Relaxed structures: PNO

In PNO, every P atom was replaced by As or Sb. Each began in the structure of PNO, and the atoms and the lattice relaxed within its symmetry.

PNO (P32), relaxed in r2SCAN (VASP):
{"group": "P3_2", "cell": {"a": 4.706, "c": 5.219}, "sites": [["N", "3a", 0.1212, 0.7339, 0.2159], ["O", "3a", 0.4261, 0.2849, 0.4352], ["P", "3a", 0.0133, 0.4724, 0.9999]]}

PNO (P32), relaxed in PBEsol (VASP):
{"group": "P3_2", "cell": {"a": 4.727, "c": 5.244}, "sites": [["N", "3a", 0.1193, 0.7335, 0.217], ["O", "3a", 0.4253, 0.2859, 0.4339], ["P", "3a", 0.0135, 0.4722, 0.0001]]}

PNO (P32), relaxed in PBEsol+D3 (SIESTA):
{"group": "P3_2", "cell": {"a": 4.655, "c": 5.228}, "sites": [["N", "3a", 0.0984, 0.722, 0.227], ["O", "3a", 0.4179, 0.2988, 0.4225], ["P", "3a", 0.0136, 0.4651, 0.0015]]}

AsNO (P32), relaxed in r2SCAN (VASP):
{"group": "P3_2", "cell": {"a": 4.92, "c": 5.653}, "sites": [["As", "3a", 0.351, 0.1305, 0.9995], ["N", "3a", 0.4063, 0.3734, 0.2383], ["O", "3a", 0.0255, 0.7717, 0.0799]]}

AsNO (P32), relaxed in PBEsol (VASP):
{"group": "P3_2", "cell": {"a": 4.923, "c": 5.69}, "sites": [["As", "3a", 0.0183, 0.4631, 0.9997], ["N", "3a", 0.0674, 0.7022, 0.2415], ["O", "3a", 0.4098, 0.3106, 0.4099]]}

AsNO (P32), relaxed in PBEsol+D3 (SIESTA):
{"group": "P3_2", "cell": {"a": 4.827, "c": 5.704}, "sites": [["As", "3a", 0.0188, 0.4575, 0.0011], ["N", "3a", 0.0456, 0.691, 0.2485], ["O", "3a", 0.3979, 0.3207, 0.4014]]}

SbNO (P32), relaxed in r2SCAN (VASP):
{"group": "P3_2", "cell": {"a": 5.29, "c": 6.205}, "sites": [["N", "3a", 0.3764, 0.3596, 0.2442], ["O", "3a", 0.0108, 0.7536, 0.0745], ["Sb", "3a", 0.3511, 0.1195, 0.999]]}

SbNO (P32), relaxed in PBEsol (VASP):
{"group": "P3_2", "cell": {"a": 5.256, "c": 6.224}, "sites": [["N", "3a", 0.3681, 0.3544, 0.2475], ["O", "3a", 0.0063, 0.744, 0.0708], ["Sb", "3a", 0.351, 0.1177, 0.9993]]}

SbNO (P32), relaxed in PBEsol+D3 (SIESTA):
{"group": "P3_2", "cell": {"a": 5.124, "c": 6.239}, "sites": [["N", "3a", 0.0099, 0.6784, 0.2516], ["O", "3a", 0.3871, 0.3394, 0.3973], ["Sb", "3a", 0.0179, 0.4434, 0.0021]]}

AsNO (P32), held on the lattice of PNO, relaxed in r2SCAN (VASP):
{"group": "P3_2", "cell": {"a": 4.706, "c": 5.219}, "sites": [["As", "3a", 0.3497, 0.1067, 0.0027], ["N", "3a", 0.3688, 0.3581, 0.2482], ["O", "3a", 0.0082, 0.7328, 0.0668]]}

AsNO (P32), held on the lattice of PNO, relaxed in PBEsol (VASP):
{"group": "P3_2", "cell": {"a": 4.727, "c": 5.244}, "sites": [["As", "3a", 0.0169, 0.4393, 0.0032], ["N", "3a", 0.0309, 0.6897, 0.25], ["O", "3a", 0.3882, 0.3267, 0.3978]]}

AsNO (P32), held on the lattice of PNO, relaxed in PBEsol+D3 (SIESTA):
{"group": "P3_2", "cell": {"a": 4.654, "c": 5.227}, "sites": [["As", "3a", 0.0169, 0.4335, 0.0056], ["N", "3a", 0.013, 0.6862, 0.2516], ["O", "3a", 0.3769, 0.3336, 0.3938]]}
